Relaxed structures: TiSi2C3

The amount of N in TiSi2C3 was varied, by putting it in place of one C atom (next to 1 Si and 3 Ti) in cells of 36 and 12 atoms. In each cell the atoms and the lattice relaxed.

TiSi2C3 (P63mc), relaxed in PBE+U (Quantum ESPRESSO):
{"group": "P6_3mc", "cell": {"a": 3.17, "c": 15.863}, "sites": [["C", "2a", 0, 0, 0.3659], ["C", "2b", "1/3", "2/3", 0.0506], ["C", "2b", "1/3", "2/3", 0.7084], ["Si", "2b", "1/3", "2/3", 0.1699], ["Si", "2b", "1/3", "2/3", 0.8295], ["Ti", "2a", 0, 0, 0.4988]]}

N substituting for C (next to 1 Si and 3 Ti) in TiSi2C3 (P63mc), 5.56% N, spin-polarized, relaxed in r2SCAN (VASP):
{"group": "P31m", "cell": {"a": 5.439, "c": 15.712}, "sites": [["C", "1a", 0, 0, 0.7914], ["C", "2b", "1/3", "2/3", 0.4511], ["C", "2b", "1/3", "2/3", 0.7908], ["C", "3c", 0, 0.3323, 0.2931], ["C", "3c", 0, 0.3336, 0.9497], ["C", "3c", 0, 0.6664, 0.1346], ["C", "3c", 0, 0.6675, 0.6324], ["N", "1a", 0, 0, 0.4457], ["Si", "1a", 0, 0, 0.3301], ["Si", "1a", 0, 0, 0.6703], ["Si", "2b", "1/3", "2/3", 0.3314], ["Si", "2b", "1/3", "2/3", 0.6694], ["Si", "3c", 0, 0.3331, 0.1706], ["Si", "3c", 0, 0.3337, 0.8302], ["Ti", "3c", 0, 0.6668, 0.0014], ["Ti", "3c", 0, 0.6718, 0.5007]]}

N substituting for C (next to 1 Si and 3 Ti) in TiSi2C3 (P63mc), 5.56% N, spin-polarized, relaxed in PBE (VASP):
{"group": "P31m", "cell": {"a": 5.461, "c": 15.783}, "sites": [["C", "1a", 0, 0, 0.7914], ["C", "2b", "1/3", "2/3", 0.4513], ["C", "2b", "1/3", "2/3", 0.7908], ["C", "3c", 0, 0.3324, 0.2931], ["C", "3c", 0, 0.3336, 0.9499], ["C", "3c", 0, 0.6664, 0.1345], ["C", "3c", 0, 0.6675, 0.6322], ["N", "1a", 0, 0, 0.4461], ["Si", "1a", 0, 0, 0.3301], ["Si", "1a", 0, 0, 0.6702], ["Si", "2b", "1/3", "2/3", 0.3314], ["Si", "2b", "1/3", "2/3", 0.6692], ["Si", "3c", 0, 0.3331, 0.1704], ["Si", "3c", 0, 0.3337, 0.8302], ["Ti", "3c", 0, 0.6668, 0.0016], ["Ti", "3c", 0, 0.6716, 0.5008]]}

N substituting for C (next to 1 Si and 3 Ti) in TiSi2C3 (P63mc), 16.7% N, spin-polarized, relaxed in r2SCAN (VASP):
12
Lattice="3.1273 0 0 -1.5636 2.7083 0 0 0 15.7075" pbc="T T T"
C 0 1.806 0.793
Si 0 1.806 2.667
C 1.564 0.903 3.287
Si 1.564 0.903 5.19
C 0 0 5.787
Ti 0 0 7.858
N 1.564 0.903 8.701
Si 1.564 0.903 10.498
C 0 1.806 11.072
Si 0 1.806 13.014
C 0 0 13.568
Ti 0 0 15.679

N substituting for C (next to 1 Si and 3 Ti) in TiSi2C3 (P63mc), 16.7% N, spin-polarized, relaxed in PBE (VASP):
12
Lattice="3.1421 0 0 -1.5711 2.7212 0 0 0 15.7625" pbc="T T T"
C 0 1.814 0.791
Si 0 1.814 2.678
C 1.571 0.907 3.299
Si 1.571 0.907 5.215
C 0 0 5.815
Ti 0 0 7.892
N 1.571 0.907 8.717
Si 1.571 0.907 10.532
C 0 1.814 11.107
Si 0 1.814 13.061
C 0 0 13.617
Ti 0 0 15.732

N substituting for C (next to 1 Si and 3 Ti) in TiSi2C3 (P63mc), 16.7% N, spin-polarized, relaxed in PBE+U (Quantum ESPRESSO):
12
Lattice="3.1498 0 0 -1.5749 2.7278 0 0 0 15.8747" pbc="T T T"
C 0 1.819 0.814
Si 0 1.819 2.696
C 1.575 0.909 3.32
Si 1.575 0.909 5.231
C 0 0 5.831
Ti 0 0 7.935
N 1.575 0.909 8.813
Si 1.575 0.909 10.622
C 0 1.819 11.193
Si 0 1.819 13.148
C 0 0 13.703
Ti 0 0 15.852
